Relaxed structures: Cd3Zn3S2Se4

One point defect at a time was put into Cd3Zn3S2Se4: Zn vacancy (site 2 of 3); H interstitial. The perfect cell has 24 atoms. Its lattice was held, and the atoms relaxed.

Cd3Zn3S2Se4 (Pm), relaxed in r2SCAN+D3(BJ):
{"group": "Pm", "cell": {"a": 7.063, "b": 4.066, "c": 10.078, "beta": 90.3}, "sites": [["Cd", "1a", 0.17, 0, 0.6819], ["Cd", "1a", 0.8428, 0, 0.3179], ["Cd", "1b", 0.6602, 0.5, 0.6766], ["S", "1a", 0.1671, 0, 0.9325], ["S", "1b", 0.019, 0.5, 0.2339], ["Se", "1a", 0.4838, 0, 0.2464], ["Se", "1a", 0.8351, 0, 0.5769], ["Se", "1b", 0.3278, 0.5, 0.5658], ["Se", "1b", 0.668, 0.5, 0.9369], ["Zn", "1a", 0.4883, 0, 0.0049], ["Zn", "1b", 0.0142, 0.5, 0.0034], ["Zn", "1b", 0.3236, 0.5, 0.3231]]}

A neutral Zn vacancy (site 2 of 3) in Cd3Zn3S2Se4 (Pm), 24-atom cell, relaxed in r2SCAN:
23
Lattice="0 -8.1803 0 7.1038 -4.0902 -0.0177 -0.0249 4.0902 10.126" pbc="T T T"
Se 2.372 -8.18 0.649
Se 2.372 -4.09 0.63
S 5.92 -10.217 0.666
S 5.92 -6.144 0.666
Cd 5.831 -10.129 3.198
Cd 5.831 -6.232 3.198
Cd 2.501 -8.18 3.281
Cd 2.39 -4.09 3.276
Se 1.137 -6.153 4.292
Se 1.137 -2.027 4.292
Se 4.783 -4.09 4.363
Se 4.762 -8.18 4.563
Zn 4.773 -4.09 6.872
Cd 1.103 -2.126 6.968
Cd 1.103 2.126 6.968
Se 3.668 -6.147 7.582
Se 3.668 -2.034 7.582
S 6.869 -8.18 7.744
S 6.969 -4.09 7.702
Zn 3.628 -6.128 9.998
Zn 6.981 -4.09 10.037
Zn 3.628 -2.053 9.998
Zn 6.992 0 10.027

A neutral Zn vacancy (site 2 of 3) in Cd3Zn3S2Se4 (Pm), 24-atom cell, relaxed in PBEsol:
23
Lattice="0 -8.1236 0 7.0504 -4.0618 -0.0147 -0.0207 4.0618 10.0464" pbc="T T T"
Se 2.358 -8.124 0.635
Se 2.353 -4.062 0.63
S 5.876 -10.146 0.668
S 5.876 -6.101 0.668
Cd 5.778 -10.047 3.178
Cd 5.778 -6.2 3.178
Cd 2.491 -8.124 3.251
Cd 2.369 -4.062 3.259
Se 1.124 -6.115 4.264
Se 4.752 -4.062 4.331
Se 1.124 -2.008 4.264
Se 4.721 -8.124 4.57
Zn 4.725 -4.062 6.831
Cd 1.108 -2.116 6.923
Cd 1.108 2.116 6.923
Se 3.662 -6.147 7.498
Se 3.662 -1.977 7.498
S 6.923 -4.062 7.639
S 6.801 -8.124 7.669
Zn 3.606 -6.09 9.91
Zn 3.606 -2.034 9.91
Zn 6.943 0 9.948
Zn 6.934 -4.062 9.963

A neutral Zn vacancy (site 2 of 3) in Cd3Zn3S2Se4 (Pm), 24-atom cell, relaxed in r2SCAN+D3(BJ):
23
Lattice="0 -8.1317 0 7.0631 -4.0658 -0.0185 -0.0261 4.0658 10.078" pbc="T T T"
Se 2.361 -8.132 0.636
Se 2.358 -4.066 0.624
S 5.886 -10.156 0.665
S 5.886 -6.107 0.665
Cd 5.789 -10.059 3.185
Cd 5.789 -6.205 3.185
Cd 2.498 -8.132 3.26
Cd 2.376 -4.066 3.257
Se 1.128 -6.12 4.273
Se 4.758 -4.066 4.345
Se 1.128 -2.011 4.273
Se 4.732 -8.132 4.579
Zn 4.737 -4.066 6.843
Cd 1.1 -2.117 6.939
Cd 1.1 2.117 6.939
Se 3.658 -6.136 7.531
Se 3.658 -1.996 7.531
S 6.808 -8.132 7.701
S 6.927 -4.066 7.665
Zn 3.607 -6.095 9.941
Zn 3.607 -2.037 9.941
Zn 6.942 -4.066 9.991
Zn 6.948 0 9.98

A neutral H interstitial in Cd3Zn3S2Se4 (Pm), 24-atom cell, relaxed in r2SCAN:
25
Lattice="0 -8.1803 0 7.1038 -4.0902 -0.0177 -0.0249 4.0902 10.126" pbc="T T T"
Se 2.304 -4.146 0.539
Se 2.294 -8.255 0.587
S 5.826 -6.196 0.6
S 5.879 -10.283 0.652
Cd 5.531 -6.332 3.075
Cd 2.079 -3.717 3.102
Cd 6.118 -10.233 3.174
Cd 2.304 -0.047 3.213
Se 1.381 -5.995 4.225
H 3.632 -3.377 4.162
Se 0.747 -1.826 4.298
Se 4.658 -8.39 4.354
Se 5.063 -4.132 4.463
Zn 4.745 -0.057 6.82
Cd 1.083 2.01 6.836
Zn 4.813 -4.153 6.928
Cd 1.038 -2.113 6.896
Se 3.633 -6.188 7.593
Se 3.591 -2.117 7.561
S 6.899 -8.25 7.703
S 6.968 -4.112 7.743
Zn 3.528 -2.128 10.009
Zn 6.917 -0.054 10.04
Zn 3.574 1.984 10.042
Zn 6.929 -4.147 10.052

A neutral H interstitial in Cd3Zn3S2Se4 (Pm), 24-atom cell, relaxed in PBEsol:
25
Lattice="0 -8.1236 0 7.0504 -4.0618 -0.0147 -0.0207 4.0618 10.0464" pbc="T T T"
S 5.844 -10.209 0.649
Se 2.277 -8.198 0.58
S 5.784 -6.152 0.588
Se 2.288 -4.111 0.555
Cd 5.453 -6.316 3.032
Cd 6.1 -10.179 3.148
Cd 2.043 -3.662 3.101
Cd 2.288 -0.06 3.183
Se 1.397 -5.953 4.194
H 3.593 -3.329 4.157
Se 4.622 -8.364 4.315
Se 0.693 -1.781 4.271
Se 5.031 -4.118 4.409
Cd 1.037 -2.099 6.841
Zn 4.718 -0.056 6.765
Cd 1.082 1.995 6.782
Zn 4.786 -4.124 6.864
Se 3.61 -6.145 7.534
Se 3.567 -2.101 7.5
S 6.86 -8.195 7.641
S 6.93 -4.083 7.681
Zn 3.502 -2.108 9.938
Zn 6.886 -4.116 9.981
Zn 6.871 -0.051 9.967
Zn 3.558 1.97 9.973

A neutral H interstitial in Cd3Zn3S2Se4 (Pm), 24-atom cell, relaxed in r2SCAN+D3(BJ):
25
Lattice="0 -8.1317 0 7.0631 -4.0658 -0.0185 -0.0261 4.0658 10.078" pbc="T T T"
Se 2.291 -4.128 0.543
S 5.848 -10.227 0.649
Se 2.28 -8.214 0.583
S 5.793 -6.164 0.594
Cd 5.445 -6.289 3.051
Cd 2.065 -3.654 3.09
Cd 6.122 -10.176 3.157
Cd 2.296 -0.066 3.199
H 3.609 -3.3 4.144
Se 1.416 -5.948 4.202
Se 4.64 -8.358 4.336
Se 0.698 -1.796 4.282
Se 5.026 -4.095 4.437
Zn 4.719 -0.063 6.786
Cd 1.08 1.988 6.795
Zn 4.781 -4.133 6.89
Cd 1.028 -2.108 6.86
Se 3.565 -2.109 7.523
Se 3.614 -6.159 7.558
S 6.862 -8.213 7.667
S 6.927 -4.092 7.707
Zn 6.889 -4.128 10.008
Zn 3.504 -2.121 9.961
Zn 6.877 -0.059 9.995
Zn 3.553 1.964 9.997
